Relaxed structures: CaCuO2

In CaCuO2 at 2 GPa, every Cu atom was replaced by Mn, Ni or Zn. Each began in the structure of CaCuO2, and the atoms and the lattice relaxed at 2 GPa within its symmetry.

CaMnO2 (Pmmn), at 2 GPa, spin-polarized, relaxed in r2SCAN:
{"group": "Pmmn", "origin": 2, "cell": {"a": 3.234, "b": 4.655, "c": 6.425}, "sites": [["Ca", "2a", 0.25, 0.25, 0.3646], ["Mn", "2a", 0.25, 0.25, 0.8771], ["O", "2b", 0.25, 0.75, 0.3649], ["O", "2b", 0.25, 0.75, 0.8934]]}

CaMnO2 (started in Pmmn), at 2 GPa, spin-polarized, relaxed in PBEsol:
{"group": "P2_1/m", "cell": {"a": 3.216, "b": 4.637, "c": 6.361, "beta": 90.02}, "sites": [["Ca", "2e", 0.25, 0.25, 0.363], ["Mn", "2e", 0.2499, 0.25, 0.8754], ["O", "2e", 0.2498, 0.75, 0.3652], ["O", "2e", 0.2501, 0.75, 0.8955]]}

CaNiO2 (Pmmn), at 2 GPa, spin-polarized, relaxed in r2SCAN:
{"group": "Pmmn", "origin": 2, "cell": {"a": 3.138, "b": 4.55, "c": 6.199}, "sites": [["Ca", "2a", 0.25, 0.25, 0.3551], ["Ni", "2a", 0.25, 0.25, 0.8747], ["O", "2b", 0.25, 0.75, 0.3589], ["O", "2b", 0.25, 0.75, 0.9103]]}

CaNiO2 (Pmmn), at 2 GPa, spin-polarized, relaxed in PBEsol:
{"group": "Pmmn", "origin": 2, "cell": {"a": 3.125, "b": 4.539, "c": 6.091}, "sites": [["Ca", "2a", 0.25, 0.25, 0.3505], ["Ni", "2a", 0.25, 0.25, 0.8693], ["O", "2b", 0.25, 0.75, 0.3618], ["O", "2b", 0.25, 0.75, 0.9185]]}
